Relaxed structures: In5AlAs4Sb2

One point defect at a time was put into In5AlAs4Sb2: Al-on-As antisite (site 2 of 4); Cu interstitial. The perfect cell has 24 atoms. Its lattice was held, and the atoms relaxed.

A neutral Al-on-As antisite (site 2 of 4) in In5AlAs4Sb2 (P1), 24-atom cell, relaxed in r2SCAN:
24
Lattice="0.0094 -4.3721 -7.1853 -0.0107 -4.3719 7.1851 -11.3203 2.1842 0.0159" pbc="T T T"
Sb -8.762 -2.199 -6.114
In -5.085 -4.376 -3.643
In -1.303 -2.202 -3.605
Al -8.631 -2.199 -3.473
As -6.291 -2.163 -2.769
Sb -9.962 -4.363 -2.666
As -2.573 -4.37 -2.712
Sb -9.948 -0.027 -2.668
In -6.214 -6.589 -0.112
In -6.19 -2.151 -0.115
In -2.565 -4.38 -0.034
In -2.471 0.015 -0.031
In -10.168 -4.355 0.129
In -10.2 -0.021 0.13
As -5.073 -4.375 0.778
As -1.34 -6.544 0.929
As -1.374 -2.198 0.93
As -4.982 0.007 0.855
Sb -8.737 -2.178 1.086
In -5.044 -4.361 3.44
In -1.328 -2.167 3.587
Al -8.676 -2.187 3.734
As -6.327 -2.204 4.419
Al -2.609 -4.385 4.478

A neutral Al-on-As antisite (site 2 of 4) in In5AlAs4Sb2 (P1), 24-atom cell, relaxed in PBEsol:
24
Lattice="0.0098 -4.3489 -7.1664 -0.0108 -4.3485 7.1661 -11.2895 2.1731 0.0164" pbc="T T T"
Sb -8.735 -2.187 -6.098
In -5.069 -4.352 -3.629
In -1.299 -2.187 -3.597
Al -8.606 -2.191 -3.459
As -6.264 -2.144 -2.761
Sb -9.947 -4.341 -2.659
As -2.564 -4.347 -2.706
Sb -9.929 -0.029 -2.656
In -6.198 -6.557 -0.112
In -6.169 -2.132 -0.118
In -2.555 -4.359 -0.037
In -2.466 0.018 -0.037
In -10.139 -4.328 0.128
In -10.177 -0.022 0.133
As -5.06 -4.35 0.772
As -1.333 -6.511 0.929
As -1.374 -2.184 0.928
As -4.963 0.01 0.86
Sb -8.704 -2.165 1.083
In -5.031 -4.335 3.421
In -1.331 -2.163 3.576
Al -8.655 -2.176 3.73
As -6.302 -2.196 4.409
Al -2.607 -4.367 4.467

A neutral Cu interstitial in In5AlAs4Sb2 (P1), 24-atom cell, relaxed in r2SCAN:
25
Lattice="0.0094 -4.3721 -7.1853 -0.0107 -4.3719 7.1851 -11.3203 2.1842 0.0159" pbc="T T T"
Sb -8.658 -2.094 -6.082
In -5.083 -4.286 -3.617
In -1.374 -2.108 -3.571
Al -8.62 -2.143 -3.368
As -2.583 -4.29 -2.683
As -6.27 -2.097 -2.688
Sb -9.953 0.084 -2.733
Sb -10.045 -4.285 -2.486
In -6.098 -6.468 -0.048
In -2.527 -4.257 -0.021
In -6.126 -2.104 -0.044
In -10.189 0.094 0.044
In -2.542 0.058 -0.026
In -10.277 -4.294 0.371
As -4.976 -4.278 0.915
As -1.334 -2.094 0.924
As -4.992 0.078 0.907
As -1.477 -6.476 0.961
Sb -8.691 -2.105 1.104
Cu -8.795 0.088 2.443
In -5.054 -4.288 3.589
In -1.361 -2.088 3.59
Al -8.632 -2.057 3.817
As -2.565 -4.278 4.497
As -6.279 -2.104 4.495

A neutral Cu interstitial in In5AlAs4Sb2 (P1), 24-atom cell, relaxed in PBEsol:
25
Lattice="0.0098 -4.3489 -7.1664 -0.0108 -4.3485 7.1661 -11.2895 2.1731 0.0164" pbc="T T T"
Sb -8.618 -2.093 -6.079
In -5.055 -4.263 -3.605
In -1.389 -2.091 -3.552
Al -8.593 -2.147 -3.352
Sb -9.932 0.083 -2.778
As -2.566 -4.28 -2.683
As -6.24 -2.085 -2.687
Sb -10.007 -4.261 -2.409
In -6.065 -6.437 -0.062
In -6.105 -2.093 -0.052
In -2.514 -4.219 -0.03
In -2.532 0.047 -0.025
In -10.151 0.095 -0.007
In -10.27 -4.275 0.46
As -4.956 -4.255 0.906
As -1.304 -2.082 0.919
As -4.976 0.075 0.906
As -1.509 -6.437 0.97
Sb -8.664 -2.086 1.09
Cu -8.891 0.088 2.436
In -5.032 -4.263 3.57
In -1.316 -2.08 3.583
Al -8.611 -2.03 3.815
As -2.556 -4.241 4.487
As -6.254 -2.093 4.473
